Crystal record: AgHg3Li12 (Pm-3m)

This crystal was derived from HgBi3 (I4/mmm) by replacing Bi by Li, then replacing 25% of the Hg by Ag in an ordered pattern.

The geometry is from PBE (VASP, 520 eV cutoff) under symmetry constraints. Values from the machine-learned potential SevenNet-l3i5 follow a separate relaxation.

Computing times, on virtual CPUs of a shared server
Method | k-points | Work | Runs | Total CPU time
PBE (VASP) | 5×5×5 | 5 cells of 16 atoms, relaxed | 18 | 37 min
SevenNet-l3i5 | n/a | 5 cells of 16 atoms, relaxed, some with phonons and elastic constants | 56 | 0.8 min
This crystal was computed as one of a series. A total includes any relaxation, mostly from another method's geometry, and further runs for band edges, spin states, other properties or references, whose cells and meshes can differ.

The density of states is a broadened average over interpolated bands, and can be 20% or more from the value at the Fermi level itself.

Formation energy (eV/atom): PBE gives −0.257, SevenNet-l3i5 gives −0.253
Volume per atom (Å³): PBE gives 17.30, SevenNet-l3i5 gives 17.53
Bulk modulus (GPa): SevenNet-l3i5 gives 21
Density of states within 0.4 eV of E_F (states/eV per atom): PBE gives 0.43

It has no band gap in PBE, and the states at the Fermi level are mainly Hg p and Li p.

At 0 K, SevenNet-l3i5 finds no imaginary vibration at the zone centre. Its PBE energy of mixing from HgLi3 and AgLi3 in the Fm-3m structure is +3 meV/atom.

{"space_group": "Pm-3m (No. 221)", "abc_angstrom": [6.517, 6.517, 6.517], "angles": [90, 90, 90], "sites": [["Ag", "1a", 0, 0, 0], ["Hg", "3c", 0, 0.5, 0.5], ["Li", "8g", 0.248, 0.248, 0.248], ["Li", "3d", 0, 0, 0.5], ["Li", "1b", 0.5, 0.5, 0.5]]}